Relaxed structures: Ag2ZnSnS4

In Ag2ZnSnS4, one Ag atom in 8 was replaced by Mn or Pt. All runs used one cell of 32 atoms, in which the atoms and the lattice relaxed.

Mn substituting for Ag in Ag2ZnSnS4 (I-42m), 1 in 8, spin-polarized, relaxed in r2SCAN:
{"group": "I-4", "cell": {"a": 7.832, "c": 23.982}, "sites": [["Ag", "2b", 0, 0, 0.5], ["Ag", "2c", 0, 0.5, 0.25], ["Ag", "2d", 0, 0.5, 0.75], ["Ag", "4e", 0, 0, 0.2534], ["Ag", "4f", 0, 0.5, 0.5017], ["Mn", "2a", 0, 0, 0], ["S", "8g", 0.008, 0.2397, 0.9359], ["S", "8g", 0.0083, 0.7452, 0.6805], ["S", "8g", 0.0086, 0.2514, 0.4337], ["S", "8g", 0.0096, 0.7532, 0.1834], ["Sn", "8g", 0.2464, 0.2529, 0.1248], ["Zn", "8g", 0.2473, 0.7478, 0.1243]]}

Mn substituting for Ag in Ag2ZnSnS4 (I-42m), 1 in 8, spin-polarized, relaxed in PBEsol:
{"group": "I-4", "cell": {"a": 7.8, "c": 23.402}, "sites": [["Ag", "2b", 0, 0, 0.5], ["Ag", "2c", 0, 0.5, 0.25], ["Ag", "2d", 0, 0.5, 0.75], ["Ag", "4e", 0, 0, 0.2538], ["Ag", "4f", 0, 0.5, 0.5021], ["Mn", "2a", 0, 0, 0], ["S", "8g", 0.0095, 0.2382, 0.9376], ["S", "8g", 0.0101, 0.2515, 0.4351], ["S", "8g", 0.0102, 0.7535, 0.1851], ["S", "8g", 0.011, 0.7451, 0.682], ["Sn", "8g", 0.2471, 0.2524, 0.1248], ["Zn", "8g", 0.246, 0.7483, 0.1243]]}

Pt substituting for Ag in Ag2ZnSnS4 (I-42m), 1 in 8, relaxed in r2SCAN:
{"group": "I-4", "cell": {"a": 7.75, "c": 24.159}, "sites": [["Ag", "2b", 0, 0, 0.5], ["Ag", "2c", 0, 0.5, 0.25], ["Ag", "2d", 0, 0.5, 0.75], ["Ag", "4e", 0, 0, 0.2518], ["Ag", "4f", 0, 0.5, 0.5046], ["Pt", "2a", 0, 0, 0], ["S", "8g", 0.0043, 0.7515, 0.1824], ["S", "8g", 0.0045, 0.2534, 0.4336], ["S", "8g", 0.0079, 0.2343, 0.9368], ["S", "8g", 0.01, 0.7475, 0.6807], ["Sn", "8g", 0.2478, 0.7495, 0.8761], ["Zn", "8g", 0.2448, 0.749, 0.1235]]}

Pt substituting for Ag in Ag2ZnSnS4 (I-42m), 1 in 8, relaxed in PBEsol:
{"group": "I-4", "cell": {"a": 7.737, "c": 23.597}, "sites": [["Ag", "2b", 0, 0, 0.5], ["Ag", "2c", 0, 0.5, 0.25], ["Ag", "2d", 0, 0.5, 0.75], ["Ag", "4e", 0, 0, 0.2512], ["Ag", "4f", 0, 0.5, 0.5047], ["Pt", "2a", 0, 0, 0], ["S", "8g", 0.0057, 0.751, 0.1839], ["S", "8g", 0.0059, 0.2534, 0.4351], ["S", "8g", 0.0101, 0.2354, 0.9379], ["S", "8g", 0.013, 0.7484, 0.6828], ["Sn", "8g", 0.2479, 0.7481, 0.8756], ["Zn", "8g", 0.2447, 0.7482, 0.1237]]}
